Crystal record: AgGa7 (Fm-3m)

The starting structure is a calculated one from the Alexandria database (agm003299721).

How was it computed?
We optimised the atoms and lattice with plane-wave PBEsol in our DFT code, keeping the symmetry. For comparison we relaxed it with the hybrid HSE06 (our DFT code) and the machine-learned potential PET-OMat-S.

Computing times, on virtual CPUs of a shared AMD EPYC server
Method | k-points | One run
PBEsol (our DFT code) | 8×8×8 | 22 s on 1 CPU
r2SCAN (our DFT code) | 8×8×8 | 19 s on 1 CPU
HSE06 (our DFT code) | 7×7×7 | 28 s on 8 CPUs
HSE12 (our DFT code) | 7×7×7 | 36 s on 8 CPUs
PET-OMat-S | n/a | under 1 s on 1 CPU
One run is the wall time to compute the 8-atom cell from scratch, at fixed geometry with those k-points, plus any analysis of its bands, orbitals and charges, which differs between methods.

PBEsol: This metal's shear constants change too much with the k-mesh or smearing to give. HSE06 tends to make a metal's bands too wide and its moments too large, so a GGA is often nearer to measurement. The density of states is a broadened average over interpolated bands, and can be 20% or more from the value at the Fermi level itself.

Where are the atoms?
data_AgGa7
_symmetry_space_group_name_H-M 'Fm-3m'
_symmetry_Int_Tables_number 225
_cell_length_a 8.227
_cell_length_b 8.227
_cell_length_c 8.227
_cell_angle_alpha 90
_cell_angle_beta 90
_cell_angle_gamma 90
loop_
_atom_site_label
_atom_site_fract_x
_atom_site_fract_y
_atom_site_fract_z
Ga1 0 0 0.5
Ga2 0 0.25 0.25
Ag1 0 0 0

What does the calculation predict?
Property | Method and value
Formation energy (eV/atom) | PBEsol gives 0.020, HSE06 gives 0.046, PET-OMat-S gives 0.037
Volume per atom (Å³) | PBEsol gives 17.40, HSE06 gives 18.15, PET-OMat-S gives 18.82
Bulk modulus (GPa) | PBEsol gives 65, HSE06 gives 59, PET-OMat-S gives 55
Density of states at E_F (states/eV per atom) | PBEsol gives 0.33, HSE06 gives 0.27
Highest phonon at Γ (cm⁻¹) | PBEsol gives 163, HSE06 gives 161, PET-OMat-S gives 135

It has no band gap in PBEsol, and the states at the Fermi level are mainly Ga p and Ga s. It has none in HSE06 or HSE12 either. mBEEF in the program VASP has no result, as its relaxation didn't settle in 14 steps.

What is known of its stability?
At 0 K, PBEsol finds no imaginary vibration at the zone centre.